Relaxed structures: Ta3Te4

In Ta3Te4, every Te atom was replaced by S or Se. Each began in the structure of Ta3Te4, and the atoms and the lattice relaxed within its symmetry.

Ta3S4 (C2/m), unstable to distortion according to a learned potential, relaxed in PBE:
{"group": "C2/m", "cell": {"a": 13.587, "b": 3.243, "c": 6.079, "beta": 113.77}, "sites": [["S", "4i", 0.1055, 0, 0.4402], ["S", "4i", 0.1375, 0.5, 0.9711], ["Ta", "2a", 0, 0, 0], ["Ta", "4i", 0.242, 0.5, 0.6838]]}

Ta3Se4 (C2/m), held on the lattice of Ta3Te4, relaxed in PBE:
{"group": "C2/m", "cell": {"a": 15.141, "b": 3.57, "c": 6.819, "beta": 113.98}, "sites": [["Se", "4i", 0.1068, 0, 0.4403], ["Se", "4i", 0.1343, 0.5, 0.9933], ["Ta", "2a", 0, 0, 0], ["Ta", "4i", 0.2432, 0.5, 0.6528]]}
